Relaxed structures: LaBiTi2O6

In LaBiTi2O6 at 7.5 GPa, every Ti atom was replaced by Al, Sc or Ru. Each began in the structure of LaBiTi2O6, and the atoms and the lattice relaxed at 7.5 GPa within its symmetry.

LaBiAl2O6 (R32), at 7.5 GPa, relaxed in PBEsol (VASP):
{"group": "R32", "cell": {"a": 5.293, "c": 12.842}, "sites": [["Al", "6c", 0, 0, 0.2502], ["Bi", "3b", 0, 0, 0.5], ["La", "3a", 0, 0, 0], ["O", "9d", 0, 0.459, 0], ["O", "9e", 0, 0.5485, 0.5]]}

LaBiSc2O6 (R32), at 7.5 GPa, relaxed in PBEsol (VASP):
{"group": "R32", "cell": {"a": 5.672, "c": 13.433}, "sites": [["Bi", "3b", 0, 0, 0.5], ["La", "3a", 0, 0, 0], ["O", "9d", 0, 0.4083, 0], ["O", "9e", 0, 0.5963, 0.5], ["Sc", "6c", 0, 0, 0.2507]]}
